Computed properties of Cr2NF2Cl (Pmmm)

This crystal was modelled from Ti2NF2Br (Pmmm; itself made from TiOF by substitution) by replacing Br by Cl, then replacing Ti by Cr.

Method
Structure relaxed by PBEsol in the program VASP. Relaxed separately: the machine-learned potential SevenNet-0.

Computing times, on virtual CPUs of a shared server
Method | k-points | One run
PBEsol (VASP) | 12×9×5 | 3.3 min on 2 CPUs
SevenNet-0 | n/a | under 1 s on 1 CPU
One run is the wall time to compute the 6-atom cell from scratch, at fixed geometry with those k-points, plus any analysis of its bands, orbitals and charges, which differs between methods.

The density of states is a broadened average over interpolated bands, and can be 20% or more from the value at the Fermi level itself. PBEsol often misses the gap of magnetic compounds like this one. Bulk Cr2NF2Cl was computed with parallel spins. At its relaxed geometry under PBEsol, the lower of two antiparallel starts ends about 100 meV per magnetic atom higher, and no other order was tried.

Properties
Property | Method and value
Formation energy (eV/atom) | PBEsol gives −1.397
Spin moment per atom (μB) | PBEsol gives 0.72
Volume per atom (Å³) | PBEsol gives 12.12, SevenNet-0 gives 13.66
Bulk modulus (GPa) | SevenNet-0 gives 96
Density of states at E_F (states/eV per atom) | PBEsol gives 0.41

It has no band gap in PBEsol, and the states at the Fermi level are mainly Cr d.

Stability
At 0 K, SevenNet-0 finds it unstable, with imaginary vibration at the zone centre (down to 148i cm⁻¹).

Structure
data_Cr2NF2Cl
_symmetry_space_group_name_H-M 'Pmmm'
_symmetry_Int_Tables_number 47
_cell_length_a 2.934
_cell_length_b 3.808
_cell_length_c 6.509
_cell_angle_alpha 90
_cell_angle_beta 90
_cell_angle_gamma 90
loop_
_atom_site_label
_atom_site_fract_x
_atom_site_fract_y
_atom_site_fract_z
N1 0.5 0 0
F1 0 0.5 0.2238
Cr1 0 0 0.1874
Cl1 0.5 0 0.5